Relaxed structures: Nb4N3

In Nb4N3, one N atom in 15 (site 1 of 2) was replaced by O or S. All runs used one cell of 35 atoms, in which the atoms and the lattice relaxed.

O substituting for N (site 1 of 2) in Nb4N3 (I4/mmm), 1 in 15, relaxed in PBE (VASP):
{"group": "I-4", "cell": {"a": 9.849, "c": 8.65}, "sites": [["N", "2b", 0, 0, 0.5], ["N", "2c", 0, 0.5, 0.25], ["N", "8g", 0.0972, 0.2012, 0.7505], ["N", "8g", 0.0973, 0.201, 0.2503], ["N", "8g", 0.0992, 0.6998, 0.9982], ["Nb", "4e", 0, 0, 0.2461], ["Nb", "4f", 0, 0.5, 0.0075], ["Nb", "8g", 0.0982, 0.2013, 0.5012], ["Nb", "8g", 0.1008, 0.2019, 0.9997], ["Nb", "8g", 0.1027, 0.7034, 0.2527], ["Nb", "8g", 0.1053, 0.7071, 0.7429], ["O", "2d", 0, 0.5, 0.75]]}

S substituting for N (site 1 of 2) in Nb4N3 (I4/mmm), 1 in 15, relaxed in PBE (VASP):
{"group": "I-4", "cell": {"a": 9.933, "c": 8.745}, "sites": [["N", "2b", 0, 0, 0.5], ["N", "2c", 0, 0.5, 0.25], ["N", "8g", 0.0881, 0.2035, 0.2515], ["N", "8g", 0.0948, 0.2013, 0.7512], ["N", "8g", 0.1008, 0.7006, 0.0024], ["Nb", "4e", 0, 0, 0.2463], ["Nb", "4f", 0, 0.5, 0.0187], ["Nb", "8g", 0.0957, 0.2011, 0.5026], ["Nb", "8g", 0.0987, 0.2015, 0.9996], ["Nb", "8g", 0.106, 0.7044, 0.2515], ["Nb", "8g", 0.1134, 0.7177, 0.7513], ["S", "2d", 0, 0.5, 0.75]]}
